Relaxed structures: GeSi3O8

Hydrostatic pressure was applied to GeSi3O8. The atoms and the lattice relaxed at each pressure.

GeSi3O8 (C2), at 4 GPa, relaxed in PBEsol:
{"group": "C2", "cell": {"a": 6.735, "b": 6.714, "c": 6.515, "beta": 90.04}, "sites": [["Ge", "2b", 0, 0.6701, 0.5], ["O", "4c", 0.0251, 0.8082, 0.275], ["O", "4c", 0.0362, 0.1979, 0.2035], ["O", "4c", 0.1908, 0.4715, 0.9538], ["O", "4c", 0.2079, 0.5206, 0.5403], ["Si", "2a", 0, 0.3322, 0], ["Si", "4c", 0.1685, 0.0007, 0.2457]]}

GeSi3O8 (C2), at 8 GPa, relaxed in PBEsol:
{"group": "C2", "cell": {"a": 6.561, "b": 6.53, "c": 6.288, "beta": 90.15}, "sites": [["Ge", "2b", 0, 0.3409, 0.5], ["O", "4c", 0.0141, 0.2002, 0.7349], ["O", "4c", 0.0225, 0.7942, 0.7866], ["O", "4c", 0.1995, 0.5162, 0.0354], ["O", "4c", 0.2163, 0.4914, 0.4674], ["Si", "2a", 0, 0.6569, 0], ["Si", "4c", 0.1575, 0.9991, 0.7549]]}

GeSi3O8 (C2), at 12 GPa, relaxed in PBEsol:
{"group": "C2", "cell": {"a": 6.446, "b": 6.397, "c": 6.156, "beta": 90.3}, "sites": [["Ge", "2b", 0, 0.3481, 0.5], ["O", "4c", 0.0077, 0.2062, 0.7409], ["O", "4c", 0.0146, 0.7886, 0.7806], ["O", "4c", 0.2054, 0.509, 0.0289], ["O", "4c", 0.2224, 0.4984, 0.4721], ["Si", "2a", 0, 0.6499, 0], ["Si", "4c", 0.1506, 0.9989, 0.7552]]}

GeSi3O8 (C2), at 16 GPa, relaxed in PBEsol:
{"group": "C2", "cell": {"a": 6.353, "b": 6.265, "c": 6.087, "beta": 90.42}, "sites": [["Ge", "2b", 0, 0.3544, 0.5], ["O", "4c", 0.0034, 0.2121, 0.745], ["O", "4c", 0.0091, 0.7829, 0.7764], ["O", "4c", 0.211, 0.5037, 0.0245], ["O", "4c", 0.2282, 0.5034, 0.4753], ["Si", "2a", 0, 0.6436, 0], ["Si", "4c", 0.1452, 0.9988, 0.7553]]}
